Relaxed structures: BiSbSeTe2

A uniaxial stress strained a sheet of BiSbSeTe2 along a shortest lattice vector. Positive strain is tensile. The atoms and the rest of the lattice relaxed, so that the only stress is the imposed one.

A sheet of BiSbSeTe2, -3% uniaxial strain along a shortest lattice vector, relaxed in PBEsol (VASP):
10
Lattice="0 -7.3577 0 4.0825 0 0 0 0 20.1491" pbc="T T F"
Te 2.041 -6.123 6.483
Te 0 -2.328 6.466
Sb 0 -7.337 8.222
Bi 2.041 -3.64 8.27
Se 0 -4.937 10.098
Se 2.041 -1.192 10.051
Sb 2.041 -6.149 11.927
Bi 0 -2.489 11.879
Te 2.041 -3.8 13.683
Te 0 -0.006 13.666

A sheet of BiSbSeTe2, -1.5% uniaxial strain along a shortest lattice vector, relaxed in PBEsol (VASP):
10
Lattice="0 -7.3326 0 4.1457 0 0 0 0 20.1491" pbc="T T F"
Te 2.073 -6.135 6.505
Te 0 -2.353 6.488
Sb 0 -7.33 8.234
Bi 2.073 -3.646 8.281
Se 0 -4.92 10.098
Se 2.073 -1.188 10.051
Sb 2.073 -6.11 11.915
Bi 0 -2.462 11.868
Te 0 -7.306 13.644
Te 2.073 -3.755 13.662

A sheet of BiSbSeTe2, +1.5% uniaxial strain along a shortest lattice vector, relaxed in PBEsol (VASP):
10
Lattice="0 -7.2802 0 4.2719 0 0 0 0 20.1491" pbc="T T F"
Te 2.136 -6.155 6.549
Te 0 -2.401 6.531
Bi 2.136 -3.654 8.304
Sb 0 -0.033 8.256
Se 0 -4.883 10.096
Se 2.136 -1.182 10.053
Bi 0 -2.41 11.845
Sb 2.136 -6.031 11.893
Te 0 -7.19 13.601
Te 2.136 -3.663 13.619

A sheet of BiSbSeTe2, +3% uniaxial strain along a shortest lattice vector, relaxed in PBEsol (VASP):
10
Lattice="0 -7.2532 0 4.3351 0 0 0 0 20.1491" pbc="T T F"
Te 2.168 -6.163 6.57
Te 0 -2.424 6.552
Bi 2.168 -3.656 8.315
Sb 0 -0.049 8.267
Se 0 -4.864 10.095
Se 2.168 -1.178 10.054
Bi 0 -2.386 11.834
Sb 2.168 -5.992 11.882
Te 0 -7.132 13.579
Te 2.168 -3.618 13.597

A sheet of BiSbSeTe2, +3% uniaxial strain along a shortest lattice vector, other dimensions held, relaxed in PBEsol (VASP):
10
Lattice="0 -7.3066 0 4.3351 0 0 0 0 20.1491" pbc="T T F"
Te 2.168 -6.199 6.586
Te 0 -2.424 6.565
Bi 2.168 -3.675 8.32
Sb 0 -0.044 8.277
Se 0 -4.895 10.093
Se 2.168 -1.191 10.056
Bi 0 -2.411 11.829
Sb 2.168 -6.042 11.872
Te 0 -7.194 13.563
Te 2.168 -3.662 13.584
